TlHgRhI6 (P312)

This crystal was derived from TlCdRhCl6 (P312) by replacing Cl by I, then replacing Cd by Hg.

How was it computed?
Our DFT code relaxed the cell in HSE06, with our DFT code's soft PAW datasets, plane waves to 420 eV, Gaussian smearing of 0.02 eV. A copy was also relaxed with r2SCAN (our DFT code) and r2SCAN+D3(BJ)-ATM+SOC (our DFT code).

Computing times, on virtual CPUs of a shared AMD EPYC server
Method | k-points | One run
HSE06 (our DFT code) | 5×5×4 | 66 s on 8 CPUs
HSE06 (VASP) | 2×2×2 | not given
r2SCAN (our DFT code) | 5×5×4 | 2 min on 1 CPU
r2SCAN-L (VASP) | 5×5×4 | not given
r2SCAN+D3(BJ)-ATM+SOC (our DFT code) | 5×5×4 | 1.8 min on 2 CPUs
revPBE0 (our DFT code) | 2×2×2 | 75 s on 1 CPU
One run is the wall time to compute the 9-atom cell from scratch, at fixed geometry with those k-points, plus any analysis of its bands, orbitals and charges, which differs between methods. Semilocal runs correct the energies, forces and stresses of HSE06 (VASP) and revPBE0 (our DFT code) for a coarse k-mesh, and a single run's time leaves them out.

The formation energy's elemental references include the I2 molecule.

Where are the atoms?
{"space_group": "P312 (No. 149)", "abc_angstrom": [7.44, 7.44, 7.615], "angles": [90, 90, 120], "sites": [["I", "6l", 0.6513, 0.0348, 0.2935], ["Rh", "1f", 0.6667, 0.3333, 0.5], ["Hg", "1d", 0.3333, 0.6667, 0.5], ["Tl", "1a", 0, 0, 0]]}

What is known of its stability?
At 0 K, HSE06 finds a vibration that is very soft or unstable, though r2SCAN finds no imaginary vibration at the zone centre.

What does the calculation predict?
Property | HSE06 | r2SCAN | r2SCAN+D3(BJ)-ATM+SOC
Band gap (eV) | 1.68 | 1.05 | 0.74
Formation energy (eV/atom) | −0.534 | −0.542 | −0.588
Volume per atom (Å³) | 40.56 | 39.86 | 38.48
Harmonic-mean electron mass (m_e) | n/a | 0.563 | n/a
Harmonic-mean hole mass (m_e) | n/a | 0.82 | n/a

In HSE06 the gap is indirect. revPBE0 typically makes a semiconductor's gap 0.6 eV too wide. The hybrid revPBE0 in our DFT code disagrees on the band gap, giving 2.52 eV.